Relaxed structures: K2MgCl2I2

In K2MgCl2I2, one Cl atom in 10 was replaced by S or Te. All runs used one cell of 35 atoms, in which the atoms and the lattice relaxed.

S substituting for Cl in K2MgCl2I2 (I4/mmm), 1 in 10, spin-polarized, relaxed in HSE06:
{"group": "C2/m", "cell": {"a": 15.947, "b": 17.882, "c": 11.291, "beta": 134.52}, "sites": [["Cl", "2d", 0, 0.5, 0.5], ["Cl", "4i", 0.0979, 0, 0.9087], ["Cl", "4i", 0.1045, 0.5, 0.9045], ["Cl", "4i", 0.1928, 0.5, 0.2961], ["Cl", "4i", 0.2035, 0, 0.3084], ["I", "4g", 0, 0.3354, 0], ["I", "8j", 0.0964, 0.1621, 0.4053], ["I", "8j", 0.1996, 0.3365, 0.797], ["K", "4g", 0, 0.1295, 0], ["K", "8j", 0.0997, 0.3707, 0.3988], ["K", "8j", 0.2056, 0.128, 0.8099], ["Mg", "2b", 0, 0.5, 0], ["Mg", "4i", 0.0997, 0, 0.4015], ["Mg", "4i", 0.201, 0.5, 0.7986], ["S", "2c", 0, 0, 0.5]]}

S substituting for Cl in K2MgCl2I2 (I4/mmm), 1 in 10, spin-polarized, relaxed in PBEsol:
{"group": "C2/m", "cell": {"a": 15.758, "b": 17.457, "c": 11.157, "beta": 134.52}, "sites": [["Cl", "2d", 0, 0.5, 0.5], ["Cl", "4i", 0.097, 0, 0.908], ["Cl", "4i", 0.1047, 0.5, 0.9047], ["Cl", "4i", 0.193, 0.5, 0.2975], ["Cl", "4i", 0.2034, 0, 0.3087], ["I", "4g", 0, 0.3331, 0], ["I", "8j", 0.0967, 0.1653, 0.4056], ["I", "8j", 0.2, 0.3339, 0.7972], ["K", "4g", 0, 0.1289, 0], ["K", "8j", 0.0988, 0.3715, 0.3983], ["K", "8j", 0.2041, 0.1265, 0.8077], ["Mg", "2b", 0, 0.5, 0], ["Mg", "4i", 0.0991, 0, 0.4024], ["Mg", "4i", 0.2014, 0.5, 0.7987], ["S", "2c", 0, 0, 0.5]]}

S substituting for Cl in K2MgCl2I2 (I4/mmm), 1 in 10, spin-polarized, relaxed in r2SCAN:
{"group": "C2/m", "cell": {"a": 15.87, "b": 17.712, "c": 11.235, "beta": 134.55}, "sites": [["Cl", "2d", 0, 0.5, 0.5], ["Cl", "4i", 0.0977, 0, 0.908], ["Cl", "4i", 0.1044, 0.5, 0.9044], ["Cl", "4i", 0.1931, 0.5, 0.297], ["Cl", "4i", 0.2032, 0, 0.3078], ["I", "4g", 0, 0.3336, 0], ["I", "8j", 0.097, 0.1643, 0.4049], ["I", "8j", 0.1997, 0.3345, 0.7973], ["K", "4g", 0, 0.1289, 0], ["K", "8j", 0.0993, 0.3712, 0.3987], ["K", "8j", 0.2049, 0.1274, 0.8089], ["Mg", "2b", 0, 0.5, 0], ["Mg", "4i", 0.0995, 0, 0.4019], ["Mg", "4i", 0.2011, 0.5, 0.7988], ["S", "2c", 0, 0, 0.5]]}

Te substituting for Cl in K2MgCl2I2 (I4/mmm), 1 in 10, spin-polarized, relaxed in HSE06:
{"group": "C2/m", "cell": {"a": 16.09, "b": 17.974, "c": 11.393, "beta": 134.29}, "sites": [["Cl", "2b", 0, 0.5, 0], ["Cl", "4i", 0.1007, 0.5, 0.3883], ["Cl", "4i", 0.1154, 0, 0.4318], ["Cl", "4i", 0.1755, 0.5, 0.7657], ["Cl", "4i", 0.1966, 0, 0.8128], ["I", "4h", 0, 0.1633, 0.5], ["I", "8j", 0.0988, 0.3372, 0.9], ["I", "8j", 0.199, 0.1629, 0.2998], ["K", "4h", 0, 0.3689, 0.5], ["K", "8j", 0.1048, 0.1348, 0.8957], ["K", "8j", 0.1999, 0.3706, 0.2973], ["Mg", "2c", 0, 0, 0.5], ["Mg", "4i", 0.1016, 0.5, 0.9002], ["Mg", "4i", 0.2157, 0, 0.3243], ["Te", "2a", 0, 0, 0]]}

Te substituting for Cl in K2MgCl2I2 (I4/mmm), 1 in 10, spin-polarized, relaxed in PBEsol:
{"group": "C2/m", "cell": {"a": 15.908, "b": 17.567, "c": 11.262, "beta": 134.3}, "sites": [["Cl", "2c", 0, 0, 0.5], ["Cl", "4i", 0.0999, 0, 0.8878], ["Cl", "4i", 0.1163, 0.5, 0.9316], ["Cl", "4i", 0.1763, 0, 0.2663], ["Cl", "4i", 0.1957, 0.5, 0.3106], ["I", "4g", 0, 0.3343, 0], ["I", "8j", 0.0989, 0.165, 0.4003], ["I", "8j", 0.198, 0.3344, 0.7985], ["K", "4g", 0, 0.1306, 0], ["K", "8j", 0.1049, 0.3663, 0.3961], ["K", "8j", 0.1996, 0.129, 0.7968], ["Mg", "2b", 0, 0.5, 0], ["Mg", "4i", 0.102, 0, 0.4009], ["Mg", "4i", 0.2147, 0.5, 0.8234], ["Te", "2d", 0, 0.5, 0.5]]}

Te substituting for Cl in K2MgCl2I2 (I4/mmm), 1 in 10, spin-polarized, relaxed in r2SCAN:
{"group": "C2/m", "cell": {"a": 16.005, "b": 17.826, "c": 11.334, "beta": 134.25}, "sites": [["Cl", "2c", 0, 0, 0.5], ["Cl", "4i", 0.1, 0, 0.8883], ["Cl", "4i", 0.1158, 0.5, 0.9316], ["Cl", "4i", 0.1763, 0, 0.2666], ["Cl", "4i", 0.1963, 0.5, 0.3116], ["I", "4g", 0, 0.3349, 0], ["I", "8j", 0.0987, 0.1645, 0.3999], ["I", "8j", 0.1995, 0.3349, 0.8008], ["K", "4g", 0, 0.1306, 0], ["K", "8j", 0.1048, 0.3656, 0.3961], ["K", "8j", 0.1997, 0.129, 0.7967], ["Mg", "2b", 0, 0.5, 0], ["Mg", "4i", 0.1016, 0, 0.4003], ["Mg", "4i", 0.2152, 0.5, 0.824], ["Te", "2d", 0, 0.5, 0.5]]}
